Crystal record: TaCuNi (P63/mmc)

This crystal was derived from TaIrNi (P63/mmc) by replacing Ir by Cu.

Method
r2SCAN: meta-GGA DFT (our DFT code), gave the structure
HSE06: hybrid DFT (our DFT code), relaxed for itself

Computing times, on virtual CPUs of a shared AMD EPYC server
Method | k-points | One run
r2SCAN (our DFT code) | 10×10×7 | 41 s on 1 CPU
SCAN+rVV10 (VASP) | 10×10×7 | not given
LAK (VASP) | 10×10×7 | not given
HSE06 (our DFT code) | 8×8×6 | 50 s on 4 CPUs
HISS (our DFT code) | 8×8×6 | 50 s on 4 CPUs
One run is the wall time to compute the 6-atom cell from scratch, at fixed geometry with those k-points, plus any analysis of its bands, orbitals and charges, which differs between methods.

A machine-learned potential finds that this structure, once disturbed, distorts and gains at least 39 meV per atom. The properties listed below are for a state with no moment on Ni. The plasma energy is the unscreened one, from the bands' slopes on the Fermi surface, which was sampled on a fine grid of its own, and not on the k-mesh. It is not the plasmon's energy, which is shifted by transitions between bands. Among metals that have been measured, Drude fits to optical data mostly come within 10% of such values for simple and noble metals. They are up to about 40% lower for transition metals and their compounds, and lower still for strongly correlated ones. The mean over directions is a root mean square, and can be far from the value in any one direction: here the values in the basal plane and along c differ by a factor of up to 1.6. Spin-orbit coupling can matter with Ta: in tests on metals with 5d elements, it lowered the plasma energy by 5% typically and 17% at most. The product ρλ of resistivity and mean free path follows from the Fermi surface alone, which was sampled on a fine grid of its own, and not on the k-mesh. It assumes one mean free path λ for all electrons, and gives neither ρ nor λ by itself. The smaller it is, the less resistivity a thin film's or wire's surfaces add. As a guide to real films it is rough: among metals that have been measured, fits to resistivity against thickness match it for some, and are larger for most, at times tenfold. The mean over directions is a harmonic one, and can be far from the value in any one direction: here the values in the basal plane and along c differ by a factor of up to 2.0. Spin-orbit coupling can matter with Ta: in tests on W and Pt, it raised ρλ by 10 to 25%. HSE06 tends to make a metal's bands too wide and its moments too large, so a GGA is often nearer to measurement.

Structure
{"space_group": "P63/mmc (No. 194)", "abc_angstrom": [4.257, 4.257, 5.098], "angles": [90, 90, 120], "sites": [["Ni", "2d", 0.6667, 0.3333, 0.25], ["Ta", "2c", 0.3333, 0.6667, 0.25], ["Cu", "2a", 0, 0, 0]]}

Stability
At 0 K, PBEsol in our DFT code finds it unstable against strain.

Properties
Method | Formation energy (eV/atom) | Volume per atom (Å³) | Drude plasma energy (mean over directions), in eV | Resistivity times mean free path, ρλ (mean over directions), in 10⁻¹⁶ Ω m²
r2SCAN | −0.062 | 13.34 | 5.04 | 9.0
HSE06 | −0.009 | 13.43 | n/a | n/a

It has no band gap in r2SCAN. It has none in HSE06 or HISS either.